Relaxed structures: GaAl3As2Sb2

In GaAl3As2Sb2, every Sb atom was replaced by P or Bi. Each began in the structure of GaAl3As2Sb2, and the atoms and the lattice relaxed within its symmetry.

GaAl3As2Sb2 (P3m1), relaxed in MS-B86bl (VASP):
{"group": "P3m1", "cell": {"a": 4.207, "c": 13.899}, "sites": [["Al", "1b", "1/3", "2/3", 0.4918], ["Al", "1c", "2/3", "1/3", 0.2584], ["Al", "1c", "2/3", "1/3", 0.7586], ["As", "1c", "2/3", "1/3", 0.4374], ["As", "1c", "2/3", "1/3", 0.9381], ["Ga", "1b", "1/3", "2/3", 0.9954], ["Sb", "1b", "1/3", "2/3", 0.1867], ["Sb", "1b", "1/3", "2/3", 0.6856]]}

GaAl3As2P2 (P3m1), relaxed in r2SCAN (our DFT code):
{"group": "P3m1", "cell": {"a": 3.931, "c": 12.939}, "sites": [["Al", "1b", "1/3", "2/3", 0.5039], ["Al", "1c", "2/3", "1/3", 0.2465], ["Al", "1c", "2/3", "1/3", 0.7467], ["As", "1c", "2/3", "1/3", 0.4369], ["As", "1c", "2/3", "1/3", 0.9372], ["Ga", "1b", "1/3", "2/3", 0.0046], ["P", "1b", "1/3", "2/3", 0.1881], ["P", "1b", "1/3", "2/3", 0.688]]}

GaAl3As2P2 (P3m1), relaxed in PBEsol (our DFT code):
{"group": "P3m1", "cell": {"a": 3.926, "c": 12.914}, "sites": [["Al", "1b", "1/3", "2/3", 0.5041], ["Al", "1c", "2/3", "1/3", 0.2462], ["Al", "1c", "2/3", "1/3", 0.7466], ["As", "1c", "2/3", "1/3", 0.4368], ["As", "1c", "2/3", "1/3", 0.9374], ["Ga", "1b", "1/3", "2/3", 0.0047], ["P", "1b", "1/3", "2/3", 0.1881], ["P", "1b", "1/3", "2/3", 0.6883]]}

GaAl3As2P2 (P3m1), relaxed in LDA (GPAW):
{"group": "P3m1", "cell": {"a": 3.903, "c": 12.846}, "sites": [["Al", "1b", "1/3", "2/3", 0.5041], ["Al", "1c", "2/3", "1/3", 0.2465], ["Al", "1c", "2/3", "1/3", 0.7463], ["As", "1c", "2/3", "1/3", 0.4369], ["As", "1c", "2/3", "1/3", 0.9368], ["Ga", "1b", "1/3", "2/3", 0.0045], ["P", "1b", "1/3", "2/3", 0.1887], ["P", "1b", "1/3", "2/3", 0.6881]]}

GaAl3As2P2 (P3m1), relaxed in MS-B86bl (VASP):
{"group": "P3m1", "cell": {"a": 3.956, "c": 13.019}, "sites": [["Al", "1b", "1/3", "2/3", 0.5039], ["Al", "1c", "2/3", "1/3", 0.2461], ["Al", "1c", "2/3", "1/3", 0.7463], ["As", "1c", "2/3", "1/3", 0.4367], ["As", "1c", "2/3", "1/3", 0.9374], ["Ga", "1b", "1/3", "2/3", 0.0053], ["P", "1b", "1/3", "2/3", 0.1885], ["P", "1b", "1/3", "2/3", 0.6878]]}

GaAl3As2P2 (P3m1), relaxed in HSE06 (our DFT code):
{"group": "P3m1", "cell": {"a": 3.935, "c": 12.938}, "sites": [["Al", "1b", "1/3", "2/3", 0.5041], ["Al", "1c", "2/3", "1/3", 0.2465], ["Al", "1c", "2/3", "1/3", 0.7463], ["As", "1c", "2/3", "1/3", 0.4371], ["As", "1c", "2/3", "1/3", 0.937], ["Ga", "1b", "1/3", "2/3", 0.0045], ["P", "1b", "1/3", "2/3", 0.1884], ["P", "1b", "1/3", "2/3", 0.6881]]}

GaAl3As2Bi2 (P3m1), relaxed in PBEsol (our DFT code):
{"group": "P3m1", "cell": {"a": 4.231, "c": 14.005}, "sites": [["Al", "1b", "1/3", "2/3", 0.4896], ["Al", "1c", "2/3", "1/3", 0.2621], ["Al", "1c", "2/3", "1/3", 0.7619], ["As", "1c", "2/3", "1/3", 0.4388], ["As", "1c", "2/3", "1/3", 0.9385], ["Bi", "1b", "1/3", "2/3", 0.1855], ["Bi", "1b", "1/3", "2/3", 0.685], ["Ga", "1b", "1/3", "2/3", 0.9906]]}

GaAl3As2Bi2 (P3m1), relaxed in LDA (GPAW):
{"group": "P3m1", "cell": {"a": 4.195, "c": 13.884}, "sites": [["Al", "1b", "1/3", "2/3", 0.4899], ["Al", "1c", "2/3", "1/3", 0.2616], ["Al", "1c", "2/3", "1/3", 0.7619], ["As", "1c", "2/3", "1/3", 0.4386], ["As", "1c", "2/3", "1/3", 0.9386], ["Bi", "1b", "1/3", "2/3", 0.1852], ["Bi", "1b", "1/3", "2/3", 0.685], ["Ga", "1b", "1/3", "2/3", 0.9911]]}

GaAl3As2Bi2 (P3m1), relaxed in MS-B86bl (VASP):
{"group": "P3m1", "cell": {"a": 4.264, "c": 14.105}, "sites": [["Al", "1b", "1/3", "2/3", 0.4895], ["Al", "1c", "2/3", "1/3", 0.2615], ["Al", "1c", "2/3", "1/3", 0.7615], ["As", "1c", "2/3", "1/3", 0.4381], ["As", "1c", "2/3", "1/3", 0.9382], ["Bi", "1b", "1/3", "2/3", 0.1861], ["Bi", "1b", "1/3", "2/3", 0.685], ["Ga", "1b", "1/3", "2/3", 0.9922]]}

GaAl3As2Bi2 (P3m1), relaxed in HSE06 (our DFT code):
{"group": "P3m1", "cell": {"a": 4.239, "c": 14.014}, "sites": [["Al", "1b", "1/3", "2/3", 0.4901], ["Al", "1c", "2/3", "1/3", 0.2617], ["Al", "1c", "2/3", "1/3", 0.761], ["As", "1c", "2/3", "1/3", 0.4385], ["As", "1c", "2/3", "1/3", 0.9378], ["Bi", "1b", "1/3", "2/3", 0.1863], ["Bi", "1b", "1/3", "2/3", 0.6854], ["Ga", "1b", "1/3", "2/3", 0.9912]]}

GaAl3As2Bi2 (P3m1), held on the lattice of GaAl3As2Sb2, relaxed in r2SCAN (our DFT code):
{"group": "P3m1", "cell": {"a": 4.179, "c": 13.794}, "sites": [["Al", "1b", "1/3", "2/3", 0.4896], ["Al", "1c", "2/3", "1/3", 0.262], ["Al", "1c", "2/3", "1/3", 0.7618], ["As", "1c", "2/3", "1/3", 0.4391], ["As", "1c", "2/3", "1/3", 0.9387], ["Bi", "1b", "1/3", "2/3", 0.1854], ["Bi", "1b", "1/3", "2/3", 0.6848], ["Ga", "1b", "1/3", "2/3", 0.9906]]}

GaAl3As2Bi2 (P3m1), held on the lattice of GaAl3As2Sb2, relaxed in PBEsol (our DFT code):
{"group": "P3m1", "cell": {"a": 4.171, "c": 13.754}, "sites": [["Al", "1b", "1/3", "2/3", 0.4891], ["Al", "1c", "2/3", "1/3", 0.2623], ["Al", "1c", "2/3", "1/3", 0.762], ["As", "1c", "2/3", "1/3", 0.4396], ["As", "1c", "2/3", "1/3", 0.9393], ["Bi", "1b", "1/3", "2/3", 0.1851], ["Bi", "1b", "1/3", "2/3", 0.6844], ["Ga", "1b", "1/3", "2/3", 0.9902]]}

GaAl3As2Bi2 (P3m1), held on the lattice of GaAl3As2Sb2, relaxed in LDA (GPAW):
{"group": "P3m1", "cell": {"a": 4.137, "c": 13.642}, "sites": [["Al", "1b", "1/3", "2/3", 0.4894], ["Al", "1c", "2/3", "1/3", 0.2619], ["Al", "1c", "2/3", "1/3", 0.7619], ["As", "1c", "2/3", "1/3", 0.4394], ["As", "1c", "2/3", "1/3", 0.9392], ["Bi", "1b", "1/3", "2/3", 0.1849], ["Bi", "1b", "1/3", "2/3", 0.6845], ["Ga", "1b", "1/3", "2/3", 0.9908]]}

GaAl3As2Bi2 (P3m1), held on the lattice of GaAl3As2Sb2, relaxed in MS-B86bl (VASP):
{"group": "P3m1", "cell": {"a": 4.208, "c": 13.897}, "sites": [["Al", "1b", "1/3", "2/3", 0.4897], ["Al", "1c", "2/3", "1/3", 0.262], ["Al", "1c", "2/3", "1/3", 0.7618], ["As", "1c", "2/3", "1/3", 0.4392], ["As", "1c", "2/3", "1/3", 0.9386], ["Bi", "1b", "1/3", "2/3", 0.1852], ["Bi", "1b", "1/3", "2/3", 0.685], ["Ga", "1b", "1/3", "2/3", 0.9905]]}

GaAl3As2Bi2 (P3m1), held on the lattice of GaAl3As2Sb2, relaxed in HSE06 (our DFT code):
{"group": "P3m1", "cell": {"a": 4.18, "c": 13.783}, "sites": [["Al", "1b", "1/3", "2/3", 0.4897], ["Al", "1c", "2/3", "1/3", 0.2619], ["Al", "1c", "2/3", "1/3", 0.7612], ["As", "1c", "2/3", "1/3", 0.4392], ["As", "1c", "2/3", "1/3", 0.9384], ["Bi", "1b", "1/3", "2/3", 0.1859], ["Bi", "1b", "1/3", "2/3", 0.6849], ["Ga", "1b", "1/3", "2/3", 0.9909]]}
